Computed properties of YScCTe (P-3m1)

This crystal was derived from YScCSe (P-3m1) by replacing Se by Te.

PBEsol: plane-wave DFT, gave the structure
HSE06: hybrid DFT, relaxed for itself
PET-MAD-S 1.6: machine-learned potential, relaxed for itself

Computing times, on virtual CPUs of a shared AMD EPYC server
Method | k-points | One run
PBEsol | 11×11×3 | 27 s on 1 CPU
r2SCAN | 11×11×3 | 46 s on 1 CPU
HSE06 | 9×9×3 | 51 s on 6 CPUs
PET-MAD-S 1.6 | n/a | under 1 s on 1 CPU
One run is the wall time to compute the 8-atom cell from scratch, at fixed geometry with those k-points, plus any analysis of its bands, orbitals and charges, which differs between methods.

The formation energy's elemental references include diamond-cubic C. The resistivity is only the part that phonons cause in a perfect, ordered crystal, by the Boltzmann equation with harmonic phonons and no thermal expansion. In tests, half of 74 compounds measured 1.1 to 2 times r2SCAN's value, or 1.2 to 2.1 times PBEsol's, in part from their defects. A quarter measured more, carbides often several times as much, and a few about a third less than was computed. The mean over directions is the inverse of the mean conductivity, and is near a polycrystal's value. HSE06 tends to make a metal's bands too wide and its moments too large, so a GGA is often nearer to measurement.

data_YScCTe
_symmetry_space_group_name_H-M 'P-3m1'
_symmetry_Int_Tables_number 164
_cell_length_a 3.662
_cell_length_b 3.662
_cell_length_c 13.485
_cell_angle_alpha 90
_cell_angle_beta 90
_cell_angle_gamma 120
loop_
_atom_site_label
_atom_site_fract_x
_atom_site_fract_y
_atom_site_fract_z
C1 0 0 0
C2 0 0 0.5
Sc1 0.3333 0.6667 0.4145
Te1 0.6667 0.3333 0.2645
Y1 0.3333 0.6667 0.0979

Formation energy (eV/atom): PBEsol gives −0.912, HSE06 gives −1.041, PET-MAD-S 1.6 gives −1.088
Volume per atom (Å³): PBEsol gives 19.57, HSE06 gives 20.13, PET-MAD-S 1.6 gives 20.20
Resistivity from phonons at 300 K (mean over directions), in μΩ cm: PBEsol gives 56.0
Bulk modulus (GPa): PBEsol gives 100, PET-MAD-S 1.6 gives 90

It has no band gap in PBEsol, and the states at the Fermi level are mainly Sc d, Y d and Te p. It has none in HSE06 either.

At 0 K, PBEsol finds no imaginary vibration in a supercell of 256 atoms.